Orthorhombic Ti3PN from first principles

The starting structure is a calculated one, made by putting other elements into a structure from the Materials Project or the Crystallography Open Database and relaxing it with the learned potential PET-OMat.

Method
The geometry is from r2SCAN (our DFT code, 500 eV cutoff) under symmetry constraints. Single-point runs followed with the hybrid HSE06 (our DFT code). Values from PBEsol (our DFT code) and the machine-learned potential PET-MAD-S 1.6 follow a separate relaxation.

Computing times, on virtual CPUs of a shared AMD EPYC server
Method | k-points | One run
r2SCAN (our DFT code) | 10×10×4 | 56 s on 1 CPU
r2SCAN (VASP) | 10×10×4 | not given
PBEsol (our DFT code) | 10×10×4 | 43 s on 1 CPU
r2SCAN (our DFT code, second run) | 10×10×4 | 41 s on 1 CPU
HSE06 (our DFT code) | 10×10×4 | 68 s on 8 CPUs
PET-MAD-S 1.6 | n/a | under 1 s on 1 CPU
One run is the wall time to compute the 10-atom cell from scratch, at fixed geometry with those k-points, plus any analysis of its bands, orbitals and charges, which differs between methods.

The formation energy's elemental references include orthorhombic P. HSE06 tends to make a metal's bands too wide and its moments too large, so a GGA is often nearer to measurement. The density of states is a broadened average over interpolated bands, and can be 20% or more from the value at the Fermi level itself.

Structure
The crystal is orthorhombic (Cmcm). Its primitive cell in fractional coordinates:
a, b, c = 5.302, 5.302, 7.788 Å; α, β, γ = 90°, 90°, 144.92°
N 0 0 0
N 0 0 0.5
P 0.256 0.744 0.25
P 0.744 0.256 0.75
Ti 0.9407 0.0593 0.25
Ti 0.0593 0.9407 0.75
Ti 0.6338 0.3662 0.0547
Ti 0.3662 0.6338 0.9453
Ti 0.3662 0.6338 0.5547
Ti 0.6338 0.3662 0.4453

Stability
At 0 K, PBEsol finds no imaginary vibration at the zone centre.

Properties
Property | r2SCAN | HSE06 | PBEsol | PET-MAD-S 1.6
Formation energy (eV/atom) | −1.558 | n/a | −1.562 | −1.549
Volume per atom (Å³) | 12.58 | n/a | 12.29 | 12.61
Bulk modulus (GPa) | n/a | n/a | 206 | 166
Density of states at E_F (states/eV per atom) | 0.41 | 0.32 | 0.43 | n/a
Shear modulus (GPa) | n/a | n/a | 126 | 107
Debye temperature from elasticity (K) | n/a | n/a | 713 | 659

It has no band gap in r2SCAN, and the states at the Fermi level are mainly Ti d. It has none in HSE06 either.